Relaxed structures: NbPt2

Films of NbPt2 with (010) faces were cut to different thicknesses. Each has the bulk's composition, and bare surfaces. The in-plane lattice was held at the bulk's, and all atoms relaxed.

NbPt2 (Immm), relaxed in PBE (VASP):
{"group": "Immm", "cell": {"a": 2.832, "b": 3.978, "c": 8.562}, "sites": [["Nb", "2a", 0, 0, 0], ["Pt", "4i", 0, 0, 0.3359]]}

The (010) surface of NbPt2 (Immm), 4.0 Å film, relaxed in PBE (VASP):
6
Lattice="8.5616 0 0 0 2.8318 0 0 0 14.9889" pbc="T T F"
Pt 2.066 1.416 6.094
Pt 6.496 1.416 6.094
Nb 0 0 7.429
Nb 4.281 1.416 7.56
Pt 2.215 0 8.895
Pt 6.347 0 8.895

The (010) surface of NbPt2 (Immm), 6.0 Å film, relaxed in PBE (VASP):
9
Lattice="8.5616 0 0 0 2.8318 0 0 0 16.9779" pbc="T T F"
Pt 1.436 1.416 6.54
Pt 7.126 1.416 6.54
Nb 4.281 1.416 6.615
Nb 0 0 8.489
Pt 2.895 0 8.489
Pt 5.666 0 8.489
Pt 1.436 1.416 10.438
Nb 4.281 1.416 10.363
Pt 7.126 1.416 10.438

The (010) surface of NbPt2 (Immm), 8.0 Å film, relaxed in PBE (VASP):
12
Lattice="8.5616 0 0 0 2.8318 0 0 0 18.9668" pbc="T T F"
Pt 1.498 1.416 6.502
Pt 7.064 1.416 6.502
Nb 4.281 1.416 6.666
Nb 0 0 8.393
Pt 2.904 0 8.537
Pt 5.657 0 8.537
Pt 1.376 1.416 10.429
Pt 7.185 1.416 10.429
Nb 4.281 1.416 10.574
Nb 0 0 12.301
Pt 2.783 0 12.465
Pt 5.778 0 12.465

The (010) surface of NbPt2 (Immm), 9.9 Å film, relaxed in PBE (VASP):
15
Lattice="8.5616 0 0 0 2.8318 0 0 0 20.9558" pbc="T T F"
Pt 1.476 1.416 6.495
Pt 7.085 1.416 6.495
Nb 4.281 1.416 6.658
Nb 0 0 8.416
Pt 2.878 0 8.517
Pt 5.684 0 8.517
Pt 1.376 1.416 10.478
Nb 4.281 1.416 10.478
Pt 7.185 1.416 10.478
Pt 2.878 0 12.439
Pt 5.684 0 12.439
Nb 0 0 12.54
Nb 4.281 1.416 14.298
Pt 1.476 1.416 14.461
Pt 7.085 1.416 14.461
